Relaxed structures: MgFe2O3

The outermost plane of Fe on both faces of a (001) film of MgFe2O3 was replaced by Mn, Co or Ni. The film has 12 atoms in its cell. They relaxed, at the in-plane lattice that an earlier step gave it.

A (001) film of MgFe2O3, about 13 Å thick, spin-polarized, relaxed in PBEsol (VASP):
12
Lattice="2.97 0 0 0 2.97 0 0 0 23.9551" pbc="T T F"
O 1.485 1.485 6.548
Fe 0 0 6.608
O 0 0 8.692
Mg 1.485 1.485 8.723
O 1.485 1.485 10.782
Fe 0 0 11.06
Fe 1.485 1.485 12.895
O 0 0 13.173
Mg 0 0 15.232
O 1.485 1.485 15.263
Fe 1.485 1.485 17.347
O 0 0 17.407

A (001) film of MgFe2O3, about 13 Å thick, with Mn for the outermost Fe, spin-polarized, relaxed in PBEsol (VASP):
12
Lattice="2.97 0 0 0 2.97 0 0 0 23.8915" pbc="T T F"
Mn 0 0 6.487
O 1.485 1.485 6.467
O 0 0 8.614
Mg 1.485 1.485 8.691
O 1.485 1.485 10.736
Fe 0 0 11.042
Fe 1.485 1.485 12.85
O 0 0 13.156
Mg 0 0 15.201
O 1.485 1.485 15.278
O 0 0 17.424
Mn 1.485 1.485 17.405

A (001) film of MgFe2O3, about 13 Å thick, with Co for the outermost Fe, spin-polarized, relaxed in PBEsol (VASP):
12
Lattice="2.97 0 0 0 2.97 0 0 0 23.8915" pbc="T T F"
Co 0 0 6.632
O 1.485 1.485 6.597
Mg 1.485 1.485 8.694
O 0 0 8.763
O 1.485 1.485 10.808
Fe 0 0 10.966
Fe 1.485 1.485 12.926
O 0 0 13.083
O 1.485 1.485 15.129
Mg 0 0 15.198
O 0 0 17.294
Co 1.485 1.485 17.26

A (001) film of MgFe2O3, about 13 Å thick, with Ni for the outermost Fe, spin-polarized, relaxed in PBEsol (VASP):
12
Lattice="2.97 0 0 0 2.97 0 0 0 23.8915" pbc="T T F"
Ni 0 0 6.646
O 1.485 1.485 6.635
Mg 1.485 1.485 8.681
O 0 0 8.778
O 1.485 1.485 10.82
Fe 0 0 10.953
Fe 1.485 1.485 12.938
O 0 0 13.071
O 1.485 1.485 15.113
Mg 0 0 15.21
Ni 1.485 1.485 17.245
O 0 0 17.257
